Crystal record: Cu2HfWO6 (R-3)

Cu2HfWO6 was built from Cu2ZrWO6 (R3; itself made from LiTaO3 by substitution) by replacing Zr by Hf.

PBEsol: plane-wave DFT (GPAW), gave the structure
PET-MAD-S 1.6: machine-learned potential, relaxed for itself

Computing times, on virtual CPUs of a shared server
Method | k-points | One run
PBEsol (GPAW) | 6×6×6 | 3.9 min on 2 CPUs
mBJ (VASP) | 6×6×6 | not given
PET-MAD-S 1.6 | n/a | under 1 s on 1 CPU
One run is the wall time to compute the 10-atom cell from scratch, at fixed geometry with those k-points, plus any analysis of its bands, orbitals and charges, which differs between methods.

Spin-orbit coupling is left out of the properties listed below, though the crystal holds W.

Property | PBEsol | PET-MAD-S 1.6
Band gap (eV) | 0.53 | n/a
Formation energy (eV/atom) | −1.945 | n/a
Volume per atom (Å³) | 11.10 | 11.11
Bulk modulus (GPa) | n/a | 215
Harmonic-mean electron mass (m_e) | 0.549 | n/a

In PBEsol the gap is nearly direct; the valence edge is mainly Cu d; the conduction edge is mainly W d.

At 0 K, PET-MAD-S 1.6 finds no imaginary vibration in a supercell of 80 atoms.

data_Cu2HfWO6
_symmetry_space_group_name_H-M 'R-3'
_symmetry_Int_Tables_number 148
_cell_length_a 5.198
_cell_length_b 5.198
_cell_length_c 14.23
_cell_angle_alpha 90
_cell_angle_beta 90
_cell_angle_gamma 120
loop_
_atom_site_label
_atom_site_fract_x
_atom_site_fract_y
_atom_site_fract_z
O1 0.015 0.3858 0.2468
Cu1 0 0 0.2542
Hf1 0 0 0
W1 0 0 0.5

Hf has 6 O at 2.09 Å; Cu has 3 O at 1.97 Å; W has 6 O at 1.94 Å.